Relaxed structures: Sn2Si2Ge3C

In Sn2Si2Ge3C, every Sn atom was replaced by Nb, Hf or Pb. Each began in the structure of Sn2Si2Ge3C, and the atoms and the lattice relaxed within its symmetry.

Pb2Si2Ge3C (Fmm2), held on the lattice of Sn2Si2Ge3C, relaxed in PBE (GPAW):
{"group": "Fmm2", "cell": {"a": 7.849, "b": 7.987, "c": 11.139}, "sites": [["C", "4a", 0, 0, 0.8546], ["Ge", "4a", 0, 0, 0.3503], ["Ge", "8b", 0.25, 0.25, 0.1471], ["Pb", "8c", 0, 0.2237, 0.9881], ["Si", "8d", 0.204, 0, 0.7623]]}
